Ti4MnCu (P4/mmm)

The starting structure is a calculated one from the Open Quantum Materials Database.

Structure relaxed by PBEsol in the program GPAW. Also run on that structure: the hybrid HSE06 (VASP) and SCAN+rVV10 (VASP). Relaxed separately: the machine-learned potential PET-OMat-S.

Computing times, on virtual CPUs of a shared AMD EPYC server
Method | k-points | One run
PBEsol (GPAW) | 12×12×4 | 90 s on 6 CPUs
r2SCAN (Quantum ESPRESSO) | 12×12×4 | not given
SCAN+rVV10 (VASP) | 12×12×4 | not given
HSE06 (VASP) | 10×10×4 | not given
RPA@r2SCAN (VASP) | n/a | not given
PET-OMat-S | n/a | under 1 s on 1 CPU
PBEsol+DMFT (w2dynamics) | 16×16×6 | not given
One run is the wall time to compute the 6-atom cell from scratch, at fixed geometry with those k-points, plus any analysis of its bands, orbitals and charges, which differs between methods. HSE06 (VASP) takes its exact exchange from every second k-point along each axis. The RPA's time for a cell covers about twenty starts of its program, on the primitive cell and several k-meshes, which count as one run. DMFT's k-points and times are for primitive cells, which can have fewer atoms, and one run covers its bands and all the iterations of its loop.

The properties listed below are for a state with no moment on Mn. The formation energy's elemental references include antiferromagnetic fcc Mn. HSE06 tends to make a metal's bands too wide and its moments too large, so a GGA is often nearer to measurement. SCAN+rVV10 is the meta-GGA SCAN with nonlocal correlation for dispersion forces. The density of states is a broadened average over interpolated bands, and can be 20% or more from the value at the Fermi level itself.

Property | Method and value
Formation energy (eV/atom) | PBEsol gives −0.129, PET-OMat-S gives −0.136
Volume per atom (Å³) | PBEsol gives 14.41, PET-OMat-S gives 14.97
Bulk modulus (GPa) | PET-OMat-S gives 127
Density of states at E_F (states/eV per atom) | PBEsol gives 1.35, HSE06 gives 0.55, SCAN+rVV10 gives 1.09

It has no band gap in PBEsol, and the states at the Fermi level are mainly Ti d and Mn d. It has none in HSE06 either. Dynamical mean-field theory (PBEsol+DMFT in w2dynamics; U = 6 eV and J = 0.76 eV on Mn d; U = 3.7 eV and J = 0.57 eV on Ti d) describes the paramagnet at 600 K. Such results depend on U and J. The paramagnet is a Fermi liquid. It has a mass enhancement of 1.3 and no large unscreened d moment.

At 0 K, PET-OMat-S finds no imaginary vibration in a supercell of 24 atoms. The RPA's numerical error is about 5 meV per atom in a crystal with a clear gap and 15 in one without, or at times three times that, so it doesn't resolve smaller differences. Its formation energies count from magnetic elements whose own energies can be 0.1 to 0.2 eV per atom off. In RPA@r2SCAN (VASP), at the PBEsol geometry and so with some strain energy, this crystal's formation energy from the elements is −0.071 eV/atom.

The crystal is tetragonal (P4/mmm). Its primitive cell in extended XYZ format, in Å:
6
Lattice="2.9487 0 0 0 2.9487 0 0 0 9.9424" pbc="T T T"
Ti 0 0 3.292
Ti 0 0 6.65
Ti 1.474 1.474 1.433
Ti 1.474 1.474 8.51
Mn 0 0 0
Cu 1.474 1.474 4.971